Relaxed structures: Ba3SrNb2O9

In Ba3SrNb2O9, one O atom in 18 (6-fold site) was replaced by C or Si. All runs used one cell of 30 atoms, in which the atoms and the lattice relaxed.

Ba3SrNb2O9 (P-3m1), relaxed in r2SCAN+D3(BJ):
{"group": "P-3m1", "cell": {"a": 5.944, "c": 7.584}, "sites": [["Ba", "1a", 0, 0, 0], ["Ba", "2d", "1/3", "2/3", 0.3024], ["Nb", "2d", "1/3", "2/3", 0.8329], ["O", "3e", 0, 0.5, 0], ["O", "6i", 0.1772, 0.3545, 0.7009], ["Sr", "1b", 0, 0, 0.5]]}

C substituting for O (6-fold site) in Ba3SrNb2O9 (P-3m1), 1 in 18, spin-polarized, relaxed in r2SCAN:
{"group": "C2/m", "cell": {"a": 10.508, "b": 5.967, "c": 15.202, "beta": 90.18}, "sites": [["Ba", "2a", 0, 0, 0], ["Ba", "2c", 0, 0, 0.5], ["Ba", "4i", 0.1671, 0.5, 0.6494], ["Ba", "4i", 0.1699, 0.5, 0.1536], ["C", "2b", 0, 0.5, 0], ["Nb", "4i", 0.167, 0.5, 0.4162], ["Nb", "4i", 0.1793, 0.5, 0.9124], ["O", "2d", 0, 0.5, 0.5], ["O", "4e", 0.25, 0.25, 0], ["O", "4f", 0.25, 0.25, 0.5], ["O", "4i", 0.1565, 0, 0.1424], ["O", "4i", 0.1784, 0, 0.6478], ["O", "8j", 0.091, 0.2659, 0.35], ["O", "8j", 0.1073, 0.2675, 0.8434], ["Sr", "4i", 0.0037, 0, 0.7487]]}

C substituting for O (6-fold site) in Ba3SrNb2O9 (P-3m1), 1 in 18, spin-polarized, relaxed in PBEsol:
{"group": "C2/m", "cell": {"a": 10.388, "b": 5.915, "c": 15.293, "beta": 90.04}, "sites": [["Ba", "2a", 0, 0, 0], ["Ba", "2c", 0, 0, 0.5], ["Ba", "4i", 0.1665, 0.5, 0.6439], ["Ba", "4i", 0.1717, 0.5, 0.147], ["C", "2b", 0, 0.5, 0], ["Nb", "4i", 0.1671, 0.5, 0.4159], ["Nb", "4i", 0.1777, 0.5, 0.9124], ["O", "2d", 0, 0.5, 0.5], ["O", "4e", 0.25, 0.25, 0], ["O", "4f", 0.25, 0.25, 0.5], ["O", "4i", 0.1559, 0, 0.141], ["O", "4i", 0.1758, 0, 0.6465], ["O", "8j", 0.0898, 0.2627, 0.3518], ["O", "8j", 0.1051, 0.2634, 0.8455], ["Sr", "4i", 0.0025, 0, 0.7488]]}

C substituting for O (6-fold site) in Ba3SrNb2O9 (P-3m1), 1 in 18, spin-polarized, relaxed in r2SCAN+D3(BJ):
{"group": "C2/m", "cell": {"a": 10.485, "b": 5.952, "c": 15.094, "beta": 90.13}, "sites": [["Ba", "2a", 0, 0, 0], ["Ba", "2c", 0, 0, 0.5], ["Ba", "4i", 0.1672, 0.5, 0.6521], ["Ba", "4i", 0.1691, 0.5, 0.1562], ["C", "2b", 0, 0.5, 0], ["Nb", "4i", 0.1672, 0.5, 0.4166], ["Nb", "4i", 0.1795, 0.5, 0.9127], ["O", "2d", 0, 0.5, 0.5], ["O", "4e", 0.25, 0.25, 0], ["O", "4f", 0.25, 0.25, 0.5], ["O", "4i", 0.156, 0, 0.1426], ["O", "4i", 0.178, 0, 0.6479], ["O", "8j", 0.0919, 0.2662, 0.3491], ["O", "8j", 0.1081, 0.268, 0.8422], ["Sr", "4i", 0.0038, 0, 0.7486]]}

Si substituting for O (6-fold site) in Ba3SrNb2O9 (P-3m1), 1 in 18, spin-polarized, relaxed in r2SCAN:
{"group": "C2/m", "cell": {"a": 10.779, "b": 5.979, "c": 15.17, "beta": 91.38}, "sites": [["Ba", "2a", 0, 0, 0], ["Ba", "2c", 0, 0, 0.5], ["Ba", "4i", 0.1658, 0.5, 0.1787], ["Ba", "4i", 0.1734, 0.5, 0.6535], ["Nb", "4i", 0.1667, 0.5, 0.4185], ["Nb", "4i", 0.2002, 0.5, 0.9036], ["O", "2d", 0, 0.5, 0.5], ["O", "4e", 0.25, 0.25, 0], ["O", "4f", 0.25, 0.25, 0.5], ["O", "4i", 0.1353, 0, 0.1411], ["O", "4i", 0.1822, 0, 0.6441], ["O", "8j", 0.0936, 0.2678, 0.3478], ["O", "8j", 0.1411, 0.273, 0.8246], ["Si", "2b", 0, 0.5, 0], ["Sr", "4i", 0.014, 0, 0.7466]]}

Si substituting for O (6-fold site) in Ba3SrNb2O9 (P-3m1), 1 in 18, spin-polarized, relaxed in PBEsol:
{"group": "C2/m", "cell": {"a": 10.665, "b": 5.931, "c": 15.116, "beta": 91.22}, "sites": [["Ba", "2a", 0, 0, 0], ["Ba", "2c", 0, 0, 0.5], ["Ba", "4i", 0.1642, 0.5, 0.1796], ["Ba", "4i", 0.1758, 0.5, 0.6531], ["Nb", "4i", 0.1671, 0.5, 0.4188], ["Nb", "4i", 0.2008, 0.5, 0.9029], ["O", "2d", 0, 0.5, 0.5], ["O", "4e", 0.25, 0.25, 0], ["O", "4f", 0.25, 0.25, 0.5], ["O", "4i", 0.1324, 0, 0.1398], ["O", "4i", 0.1783, 0, 0.6418], ["O", "8j", 0.0959, 0.2658, 0.3468], ["O", "8j", 0.1437, 0.2714, 0.823], ["Si", "2b", 0, 0.5, 0], ["Sr", "4i", 0.0144, 0, 0.7465]]}

Si substituting for O (6-fold site) in Ba3SrNb2O9 (P-3m1), 1 in 18, spin-polarized, relaxed in r2SCAN+D3(BJ):
{"group": "C2/m", "cell": {"a": 10.732, "b": 5.958, "c": 15.128, "beta": 91.35}, "sites": [["Ba", "2a", 0, 0, 0], ["Ba", "2c", 0, 0, 0.5], ["Ba", "4i", 0.1646, 0.5, 0.1793], ["Ba", "4i", 0.1731, 0.5, 0.6541], ["Nb", "4i", 0.1667, 0.5, 0.4187], ["Nb", "4i", 0.2001, 0.5, 0.9036], ["O", "2d", 0, 0.5, 0.5], ["O", "4e", 0.25, 0.25, 0], ["O", "4f", 0.25, 0.25, 0.5], ["O", "4i", 0.1349, 0, 0.1411], ["O", "4i", 0.1817, 0, 0.644], ["O", "8j", 0.0935, 0.2675, 0.3476], ["O", "8j", 0.141, 0.2727, 0.8243], ["Si", "2b", 0, 0.5, 0], ["Sr", "4i", 0.014, 0, 0.7466]]}
